Relaxed structures: FeNi7

One point defect at a time was put into FeNi7: Fe vacancy; Ni vacancy (site 2 of 3); Ni vacancy (site 3 of 3). The perfect cell has 32 atoms. Its lattice was held, and the atoms relaxed.

FeNi7 (P4/mmm), spin-polarized, relaxed in r2SCAN:
{"group": "P4/mmm", "cell": {"a": 4.957, "c": 3.476}, "sites": [["Fe", "1b", 0, 0, 0.5], ["Ni", "1d", 0.5, 0.5, 0.5], ["Ni", "2e", 0, 0.5, 0.5], ["Ni", "4j", 0.2515, 0.2515, 0]]}

FeNi7 (P4/mmm), spin-polarized, relaxed in PBEsol:
{"group": "P4/mmm", "cell": {"a": 4.915, "c": 3.471}, "sites": [["Fe", "1b", 0, 0, 0.5], ["Ni", "1d", 0.5, 0.5, 0.5], ["Ni", "2e", 0, 0.5, 0.5], ["Ni", "4j", 0.2504, 0.2504, 0]]}

A neutral Fe vacancy in FeNi7 (P4/mmm), 32-atom cell, spin-polarized, relaxed in r2SCAN:
{"group": "I4/mmm", "cell": {"a": 7.01, "c": 13.906}, "sites": [["Fe", "2b", 0, 0, 0.5], ["Fe", "4e", 0, 0, 0.2503], ["Ni", "4c", 0, 0.5, 0], ["Ni", "4d", 0, 0.5, 0.25], ["Ni", "8f", 0.25, 0.25, 0.25], ["Ni", "8h", 0.2459, 0.2459, 0], ["Ni", "16n", 0, 0.2491, 0.1239], ["Ni", "16n", 0, 0.2521, 0.375]]}

A neutral Fe vacancy in FeNi7 (P4/mmm), 32-atom cell, spin-polarized, relaxed in PBEsol:
{"group": "I4/mmm", "cell": {"a": 6.951, "c": 13.884}, "sites": [["Fe", "2b", 0, 0, 0.5], ["Fe", "4e", 0, 0, 0.2499], ["Ni", "4c", 0, 0.5, 0], ["Ni", "4d", 0, 0.5, 0.25], ["Ni", "8f", 0.25, 0.25, 0.25], ["Ni", "8h", 0.2461, 0.2461, 0], ["Ni", "16n", 0, 0.2481, 0.1243], ["Ni", "16n", 0, 0.2512, 0.3751]]}

A neutral Ni vacancy (site 2 of 3) in FeNi7 (P4/mmm), 32-atom cell, spin-polarized, relaxed in r2SCAN:
{"group": "Fmmm", "cell": {"a": 9.914, "b": 9.914, "c": 13.906}, "sites": [["Fe", "8d", 0.25, 0, 0.25], ["Fe", "8g", 0.2429, 0, 0], ["Ni", "4b", 0, 0, 0.5], ["Ni", "8c", 0, 0.25, 0.25], ["Ni", "8e", 0.25, 0.25, 0], ["Ni", "8f", 0.25, 0.25, 0.25], ["Ni", "8h", 0, 0.2471, 0], ["Ni", "8i", 0, 0, 0.2498], ["Ni", "32p", 0.1235, 0.1255, 0.1245], ["Ni", "32p", 0.1244, 0.126, 0.3754]]}

A neutral Ni vacancy (site 2 of 3) in FeNi7 (P4/mmm), 32-atom cell, spin-polarized, relaxed in PBEsol:
{"group": "Fmmm", "cell": {"a": 9.831, "b": 9.831, "c": 13.884}, "sites": [["Fe", "8d", 0.25, 0, 0.25], ["Fe", "8g", 0.2435, 0, 0], ["Ni", "4b", 0, 0, 0.5], ["Ni", "8c", 0, 0.25, 0.25], ["Ni", "8e", 0.25, 0.25, 0], ["Ni", "8f", 0.25, 0.25, 0.25], ["Ni", "8h", 0, 0.2469, 0], ["Ni", "8i", 0, 0, 0.2498], ["Ni", "32p", 0.1235, 0.1245, 0.1243], ["Ni", "32p", 0.1252, 0.1255, 0.3754]]}

A neutral Ni vacancy (site 3 of 3) in FeNi7 (P4/mmm), 32-atom cell, spin-polarized, relaxed in r2SCAN:
{"group": "I4/mmm", "cell": {"a": 7.01, "c": 13.906}, "sites": [["Fe", "4c", 0, 0.5, 0], ["Fe", "4d", 0, 0.5, 0.25], ["Ni", "2a", 0, 0, 0], ["Ni", "4e", 0, 0, 0.2509], ["Ni", "8f", 0.25, 0.25, 0.25], ["Ni", "8h", 0.2498, 0.2498, 0], ["Ni", "16n", 0, 0.2455, 0.3772], ["Ni", "16n", 0, 0.2487, 0.1252]]}

A neutral Ni vacancy (site 3 of 3) in FeNi7 (P4/mmm), 32-atom cell, spin-polarized, relaxed in PBEsol:
{"group": "I4/mmm", "cell": {"a": 6.951, "c": 13.884}, "sites": [["Fe", "4c", 0, 0.5, 0], ["Fe", "4d", 0, 0.5, 0.25], ["Ni", "2a", 0, 0, 0], ["Ni", "4e", 0, 0, 0.2508], ["Ni", "8f", 0.25, 0.25, 0.25], ["Ni", "8h", 0.2498, 0.2498, 0.5], ["Ni", "16n", 0, 0.2467, 0.3772], ["Ni", "16n", 0, 0.2502, 0.1251]]}
